Crystal record: Zn4Pd6SnPb (C2/m)

Zn4Pd6SnPb was derived from Mg2Pd3Sn (P-3m1) by replacing 50% of the Sn by Pb in an ordered pattern, then replacing Mg by Zn.

How was it computed?
The DFT code relaxed the cell in r2SCAN, with the DFT code's soft PAW datasets, plane waves to 500 eV, Gaussian smearing of 0.1 eV. A copy was also relaxed with the hybrid HSE06 and the machine-learned potential PET-OMat-S.

Computing times, on virtual CPUs of a shared AMD EPYC server
Method | k-points | One run
r2SCAN | 8×8×8 | 2.4 min on 2 CPUs
HSE06 | 8×8×8 | 93 s on 16 CPUs
PET-OMat-S | n/a | under 1 s on 1 CPU
One run is the wall time to compute the 12-atom cell from scratch, at fixed geometry with those k-points, plus any analysis of its bands, orbitals and charges, which differs between methods.

A machine-learned potential finds that this structure, once disturbed, distorts and gains at least 5 meV per atom. HSE06 tends to make a metal's bands too wide and its moments too large, so a GGA is often nearer to measurement. The density of states is a broadened average over interpolated bands, and can be 20% or more from the value at the Fermi level itself.

Where are the atoms?
data_Zn4Pd6SnPb
_symmetry_space_group_name_H-M 'C2/m'
_symmetry_Int_Tables_number 12
_cell_length_a 13.513
_cell_length_b 4.403
_cell_length_c 7.66
_cell_angle_alpha 90
_cell_angle_beta 124.3
_cell_angle_gamma 90
loop_
_atom_site_label
_atom_site_fract_x
_atom_site_fract_y
_atom_site_fract_z
Zn1 0.1723 0 0.506
Zn2 0.6744 0 0.0078
Pd1 0.2538 0 0.2506
Pd2 0.0931 0 0.7531
Pd3 0.5989 0 0.2727
Pb1 0 0 0
Sn1 0 0.5 0.5

What does the calculation predict?
Method | Formation energy (eV/atom) | Volume per atom (Å³) | Bulk modulus (GPa) | Density of states within 0.4 eV of E_F (states/eV per atom)
r2SCAN | −0.438 | 15.69 | n/a | 0.37
HSE06 | −0.603 | 15.79 | n/a | 0.30
PET-OMat-S | −0.421 | 16.31 | 110 | n/a

It has no band gap in r2SCAN. It has none in HSE06 either.

What is known of its stability?
At 0 K, PET-OMat-S finds it unstable, with imaginary vibration at the zone centre (down to 34i cm⁻¹).